Relaxed structures: SiGe

Films of SiGe with (110) faces were cut to different thicknesses. Hydrogen caps every broken bond. The in-plane lattice was held at the bulk's, and all atoms relaxed.

The (110) surface of SiGe (F-43m), 15.9 Å film, hydrogen-capped, relaxed in PBE (GPAW):
20
Lattice="5.6117 0 0 0 3.9681 0 0 0 29.4375" pbc="T T F"
H 0.517 0 6.534
H 3.651 1.984 6.577
Ge 1.42 0 7.816
Si 2.787 1.984 7.812
Si 5.607 0 9.767
Ge 4.209 1.984 9.767
Ge 1.402 0 11.746
Si 2.804 1.984 11.745
Si 5.61 0 13.728
Ge 4.208 1.984 13.727
Ge 1.402 0 15.71
Si 2.804 1.984 15.71
Si 5.61 0 17.692
Ge 4.208 1.984 17.691
Ge 1.403 0 19.67
Si 2.802 1.984 19.67
Si 5.593 0 21.626
Ge 4.226 1.984 21.622
H 0.845 0 22.86
H 3.323 1.984 22.904

The (110) surface of SiGe (F-43m), 21.8 Å film, hydrogen-capped, relaxed in PBE (GPAW):
26
Lattice="5.6117 0 0 0 3.9681 0 0 0 35.3904" pbc="T T F"
H 0.517 0 6.536
H 3.651 1.984 6.579
Ge 1.421 0 7.818
Si 2.787 1.984 7.813
Si 5.608 0 9.769
Ge 4.209 1.984 9.769
Ge 1.402 0 11.748
Si 2.804 1.984 11.747
Si 5.61 0 13.73
Ge 4.208 1.984 13.729
Ge 1.403 0 15.712
Si 2.804 1.984 15.712
Si 5.61 0 17.695
Ge 4.208 1.984 17.695
Ge 1.403 0 19.678
Si 2.804 1.984 19.678
Si 5.61 0 21.661
Ge 4.208 1.984 21.661
Ge 1.402 0 23.642
Si 2.804 1.984 23.643
Si 5.608 0 25.621
Ge 4.209 1.984 25.621
Ge 1.421 0 27.573
Si 2.787 1.984 27.577
H 3.651 1.984 28.811
H 0.517 0 28.855
